Relaxed structures: CaLa3Fe4O12

One point defect at a time was put into CaLa3Fe4O12: O vacancy (site 2 of 8); O vacancy (site 7 of 8); La-on-Fe antisite (site 2 of 2). The perfect cell has 40 atoms. Its lattice was held, and the atoms relaxed.

CaLa3Fe4O12 (Pm), spin-polarized, relaxed in r2SCAN:
{"group": "Pm", "cell": {"a": 5.5, "b": 7.786, "c": 5.517, "beta": 90.07}, "sites": [["Ca", "1a", 0.9986, 0, 0.0055], ["Fe", "2c", 0.0075, 0.2459, 0.468], ["Fe", "2c", 0.5077, 0.2452, 0.968], ["La", "1a", 0.5133, 0, 0.4985], ["La", "1b", 0.0128, 0.5, 0.9396], ["La", "1b", 0.5024, 0.5, 0.4374], ["O", "1a", 0.0765, 0, 0.4424], ["O", "1a", 0.4284, 0, 0.9597], ["O", "1b", 0.5755, 0.5, 0.9712], ["O", "1b", 0.9413, 0.5, 0.4834], ["O", "2c", 0.2294, 0.2913, 0.1886], ["O", "2c", 0.2911, 0.2849, 0.684], ["O", "2c", 0.7239, 0.2181, 0.2519], ["O", "2c", 0.791, 0.2083, 0.7517]]}

CaLa3Fe4O12 (Pm), spin-polarized, relaxed in PBEsol (doubtful):
{"group": "Pm", "cell": {"a": 5.358, "b": 7.587, "c": 5.391, "beta": 90.15}, "sites": [["Ca", "1a", 0.0123, 0, 0.0011], ["Fe", "2c", 0.0325, 0.2453, 0.5076], ["Fe", "2c", 0.5317, 0.2457, 0.0076], ["La", "1a", 0.5191, 0, 0.5109], ["La", "1b", 0.0444, 0.5, 0.0095], ["La", "1b", 0.5454, 0.5, 0.5056], ["O", "1a", 0.025, 0, 0.449], ["O", "1a", 0.55, 0, 0.0551], ["O", "1b", 0.0409, 0.5, 0.5567], ["O", "1b", 0.52, 0.5, 0.9593], ["O", "2c", 0.2637, 0.2173, 0.7756], ["O", "2c", 0.3009, 0.273, 0.2766], ["O", "2c", 0.7651, 0.2301, 0.74], ["O", "2c", 0.7965, 0.2826, 0.244]]}

A neutral O vacancy (site 2 of 8) in CaLa3Fe4O12 (Pm), 40-atom cell, spin-polarized, relaxed in r2SCAN:
39
Lattice="-5.5064 0 5.5176 5.4942 0 5.5169 -0.0061 7.7858 5.5173" pbc="T T T"
Fe 0.017 1.934 2.582
La -2.708 0 2.752
O 1.591 2.155 3.731
O -1.107 1.555 4.123
O -3.188 0 5.237
La 0.076 3.912 5.182
O 2.292 0 5.295
Fe -2.698 1.889 5.332
Fe 2.789 1.892 5.35
O -2.309 3.893 5.388
Ca -0.038 0 5.599
O -4.281 2.157 6.579
O 1.275 2.321 6.561
O 1.219 5.629 6.579
O 4.041 1.585 6.914
O -1.526 1.652 6.899
O -1.459 6.201 6.914
La -2.752 3.852 7.93
La 2.748 3.934 7.93
O 0.431 0 7.981
Fe 0.048 1.925 8.094
Fe 0.011 5.852 8.099
O -0.385 3.883 8.203
O 5.115 3.903 8.203
La -2.622 0 8.3
O 1.585 5.631 9.248
O 1.606 2.28 9.298
O -3.895 5.505 9.299
O -1.113 6.23 9.64
O -1.171 1.593 9.661
O 4.33 6.193 9.661
La 0.07 3.873 10.699
Fe -2.704 5.897 10.849
O -2.315 3.893 10.906
Fe 2.783 5.893 10.867
Ca -0.027 0 10.97
O 1.269 5.465 12.078
O -1.532 6.134 12.416
Fe 0.042 5.861 13.611

A neutral O vacancy (site 2 of 8) in CaLa3Fe4O12 (Pm), 40-atom cell, spin-polarized, relaxed in PBEsol (doubtful):
39
Lattice="-5.3864 0 5.3486 5.3947 0 5.3681 0.0042 7.5866 5.3583" pbc="T T T"
Fe 0.035 1.84 2.509
O 1.48 2.028 3.703
O -1.143 1.583 3.918
La 0.061 3.799 5.114
O -2.979 0 5.187
O 2.391 0 5.21
Fe 2.74 1.85 5.194
Fe -2.646 1.851 5.181
O -2.375 3.793 5.165
Ca -0.003 0 5.373
O -4.113 2.045 6.462
O 1.311 2.142 6.46
O 1.278 5.541 6.472
O -1.389 1.709 6.625
O -1.346 5.943 6.646
O 4.044 1.644 6.656
O 0.308 0 7.816
La -2.671 3.768 7.781
La 2.72 3.818 7.791
La 2.723 0 7.946
Fe 0.043 1.865 7.871
O -0.249 3.716 7.919
O 5.142 3.87 7.929
Fe 0.039 5.747 7.868
La -2.597 0 7.951
O 1.495 2.101 9.099
O -3.896 5.486 9.089
O 1.484 5.558 9.061
O -1.198 1.643 9.297
O 4.193 5.943 9.307
O -1.139 6.004 9.276
Ca 0.026 0 10.542
O -2.371 3.794 10.523
La 0.066 3.787 10.472
Fe -2.642 5.736 10.539
Fe 2.745 5.737 10.553
O 1.315 5.444 11.819
O -1.385 5.878 11.983
Fe 0.048 5.722 13.229

A neutral O vacancy (site 7 of 8) in CaLa3Fe4O12 (Pm), 40-atom cell, spin-polarized, relaxed in r2SCAN:
39
Lattice="-5.5064 0 5.5176 5.4942 0 5.5169 -0.0061 7.7858 5.5173" pbc="T T T"
Ca -0.005 0.004 0.057
O 0.491 0.05 2.492
Fe 0.019 1.913 2.598
La -2.693 0.011 2.813
O -1.079 1.636 4.178
O 2.267 0.053 5.14
O -3.139 0.008 5.324
Fe 2.796 1.88 5.335
La 0.001 3.97 5.262
Fe -2.705 1.923 5.371
O -2.337 3.911 5.406
Ca -0.016 0 5.547
O 1.245 2.28 6.472
O 1.247 5.551 6.547
O -4.223 2.315 6.661
O -1.538 1.685 6.92
O 3.951 1.683 6.924
O -1.561 6.154 6.932
O 0.411 -0.001 7.925
La -2.741 3.949 7.906
La 2.769 3.865 7.909
Fe 0.024 1.916 8.074
O -0.359 3.904 8.139
Fe 0.043 5.903 8.113
O 5.267 3.838 8.313
O -3.857 5.621 9.246
O 1.581 2.243 9.3
O 1.626 5.491 9.256
O -1.226 1.607 9.632
O -1.115 6.164 9.7
O 4.374 6.183 9.695
O -2.42 3.827 10.72
La 0.06 3.904 10.66
Fe -2.719 5.859 10.841
Fe 2.758 5.911 10.84
O 1.218 5.511 12.034
O -1.543 5.938 12.447
Fe 0.054 5.864 13.626
La -2.627 7.705 13.716

A neutral O vacancy (site 7 of 8) in CaLa3Fe4O12 (Pm), 40-atom cell, spin-polarized, relaxed in PBEsol (doubtful):
39
Lattice="-5.3864 0 5.3486 5.3947 0 5.3681 0.0042 7.5866 5.3583" pbc="T T T"
O 0.396 0.011 2.486
Fe 0.066 1.856 2.561
O -1.139 1.653 4.001
O 2.296 0.064 5.087
Fe 2.685 1.86 5.125
O -2.391 3.768 5.146
Fe -2.638 1.883 5.205
La 0.004 3.893 5.186
O -2.925 0.047 5.251
O 1.286 2.172 6.323
O -4.05 2.17 6.511
O 1.326 5.468 6.485
O -1.443 1.772 6.63
O -1.374 5.909 6.632
O 3.961 1.731 6.665
Fe 0.032 1.856 7.845
La -2.655 3.843 7.769
La 2.756 3.754 7.79
O -0.232 3.827 7.909
Fe 0.065 5.731 7.888
La 2.749 0.018 7.972
O 5.277 3.767 8.075
O 1.509 2.056 9.117
O 1.487 5.422 9.085
O -3.889 5.6 9.075
O -1.291 1.625 9.287
O -1.167 5.938 9.29
O 4.232 5.948 9.307
O -2.458 3.726 10.346
La 0.054 3.791 10.457
Fe -2.641 5.717 10.524
Fe 2.731 5.748 10.532
Ca 0.034 0.027 10.697
Ca -0.019 7.559 10.658
O 1.3 5.421 11.82
O -1.363 5.688 11.991
O 0.284 7.553 13.069
Fe 0.077 5.692 13.235
La -2.56 7.506 13.241

A neutral La-on-Fe antisite (site 2 of 2) in CaLa3Fe4O12 (Pm), 40-atom cell, spin-polarized, relaxed in r2SCAN:
40
Lattice="-5.5064 0 5.5176 5.4942 0 5.5169 -0.0061 7.7858 5.5173" pbc="T T T"
La 0.062 1.734 2.664
O 1.764 2.56 3.878
O -1.273 1.57 4.457
O 2.191 0.023 5.087
La 0.023 3.934 5.224
O -3.13 0.015 5.309
Fe 2.789 1.911 5.331
Fe -2.743 1.928 5.377
O -2.365 3.88 5.353
O -4.159 2.351 6.384
O 1.119 2.221 6.544
O 1.307 5.328 6.511
O -1.524 6.105 6.866
O 3.674 1.578 6.957
O -1.637 1.784 6.995
O 0.728 7.512 7.614
La 2.693 3.869 7.903
La -2.669 3.989 7.897
O 0.286 0.023 8.057
Fe 0.012 1.951 8.114
Fe 0.064 5.856 8.061
O -0.298 3.882 8.188
O 5.077 4.008 8.153
O 1.65 2.152 9.291
O 1.584 5.501 9.291
O -3.925 5.606 9.32
O -1.141 6.235 9.605
O -1.093 1.639 9.735
O 4.318 6.157 9.679
La 0.106 3.975 10.659
Fe 2.758 5.917 10.832
Fe -2.692 5.867 10.871
O -2.175 3.937 10.989
Ca -0.065 7.728 11.215
O 1.271 5.634 12.102
O -1.489 6.159 12.391
Fe 0.009 5.831 13.623
La -2.518 7.746 13.785
La 2.638 7.714 13.834
Ca 0.05 7.692 16.404

A neutral La-on-Fe antisite (site 2 of 2) in CaLa3Fe4O12 (Pm), 40-atom cell, spin-polarized, relaxed in PBEsol (doubtful):
40
Lattice="-5.3864 0 5.3486 5.3947 0 5.3681 0.0042 7.5866 5.3583" pbc="T T T"
La 0.022 1.792 2.543
O 1.878 2.158 3.661
O -1.209 1.386 4.308
O -2.309 3.766 5.035
La 0.044 3.852 5.145
O 2.412 0.044 5.152
Fe -2.665 1.872 5.213
Fe 2.741 1.888 5.197
O -3.076 0.035 5.304
O 1.14 2.102 6.245
O -4.063 2.404 6.197
O 1.327 5.284 6.479
O -1.313 5.811 6.551
O 3.564 1.697 6.76
O -1.58 1.845 6.782
O 0.543 7.324 7.544
La -2.598 3.912 7.735
La 2.642 3.821 7.794
Fe 0.065 5.644 7.826
Fe 0.037 1.887 7.904
O 5.082 3.984 7.924
O -0.199 3.805 7.957
O 1.664 2.01 9.003
O -3.984 5.539 9.138
O 1.425 5.509 9.131
O -1.22 5.956 9.186
O 4.166 5.959 9.246
O -1.037 1.661 9.561
La 0.013 3.933 10.426
Fe 2.744 5.737 10.522
O -2.35 3.787 10.551
Fe -2.645 5.752 10.55
Ca 0.104 7.481 10.785
O 1.353 5.533 11.871
O -1.305 5.907 11.91
Fe 0.032 5.751 13.221
O 0.251 7.583 13.173
La -2.48 7.575 13.314
La 2.623 7.494 13.357
Ca 0.038 7.426 15.9
